NaB2NbO6 (R-3)

NaB2NbO6 was modelled from KB2SbO6 (R-3) by replacing Sb by Nb, then replacing K by Na.

Structure relaxed by r2SCAN in our DFT code. Also run on that structure: G0W0@HSE06 (VASP). Relaxed separately: PBEsol (our DFT code).

Computing times, on virtual CPUs of a shared AMD EPYC server
Method | k-points | One run
r2SCAN (our DFT code) | 6×6×6 | 38 s on 1 CPU
PBEsol (our DFT code) | 6×6×6 | 28 s on 1 CPU
r2SCAN+D3(BJ)-ATM (our DFT code) | 6×6×6 | 13 s on 1 CPU
HSE06 (our DFT code) | 3×3×3 | 28 s on 1 CPU
DD-r2SCANH (VASP) | 3×3×3 | not given
G0W0@HSE06 (VASP) | 4×4×4 | not given
evGW0@r2SCAN (VASP) | 4×4×4 | not given
G0W0+BSE (VASP) | 6×6×6 | not given
One run is the wall time to compute the 10-atom cell from scratch, at fixed geometry with those k-points, plus any analysis of its bands, orbitals and charges, which differs between methods. One run of DD-r2SCANH (VASP) leaves out the run for its permittivity. The time of a method with +BSE in its name includes its semilocal bands and screening, but not the run whose gap it borrows.

The G0W0@HSE06 gap is rough, as its basis and k-mesh aren't fully converged.

The crystal is trigonal (R-3). Its primitive cell in extended XYZ format, in Å:
10
Lattice="-2.4536 4.2497 0 2.4536 4.2497 0 -2.4536 -1.4166 -5.2447" pbc="T T T"
B -2.454 4.25 -3.775
B 0 2.833 -1.47
O -2.92 2.96 -3.775
O 0.467 4.123 -1.47
O -0.884 1.049 -3.775
O -1.57 6.034 -1.47
O -1.103 4.491 -3.775
O -1.351 2.592 -1.47
Na 0 0 0
Nb -2.454 1.417 -2.622

Na has 6 O at 2.47 Å; Nb has 6 O at 1.98 Å; B has 3 O at 1.37 Å.

Property | Method and value
Band gap (eV) | r2SCAN gives 3.80, G0W0@HSE06 gives 5.93, PBEsol gives 3.34
Formation energy (eV/atom) | r2SCAN gives −2.649, PBEsol gives −2.497
Volume per atom (Å³) | r2SCAN gives 10.94, PBEsol gives 11.03
Mean static permittivity | r2SCAN gives 12.8, PBEsol gives 13.6
Bulk modulus (GPa) | PBEsol gives 57
Harmonic-mean electron mass (m_e) | PBEsol gives 1.274

In r2SCAN the gap is indirect; the valence edge is mainly O p; the conduction edge is mainly Nb d. The self-consistent evGW0@r2SCAN in the program VASP gives a band gap of 5.81 eV. Excitons were added by the Bethe-Salpeter equation (G0W0+BSE, in VASP), on r2SCAN bands moved rigidly to the gap of G0W0@HSE06. In tests, such excitons' binding energies lay 10 to 90% above those of published calculations. The ions are held still. In a polar crystal their screening weakens the real binding, at times severalfold if it is well under 1 eV. The equation's k-mesh and limited bands can put its refractive index 5% off, or 10% near the absorption edge. Too narrow a borrowed gap puts the excitons too low by as much, and an index too high. In G0W0+BSE, the lowest direct exciton's binding energy is 1.46 eV, the lowest bright exciton's energy is 4.70 eV and the mean refractive index at 589 nm is 1.90. The binding energy counts from the smallest direct gap, and that exciton is dark or weak.

At 0 K, r2SCAN finds no imaginary vibration at the zone centre.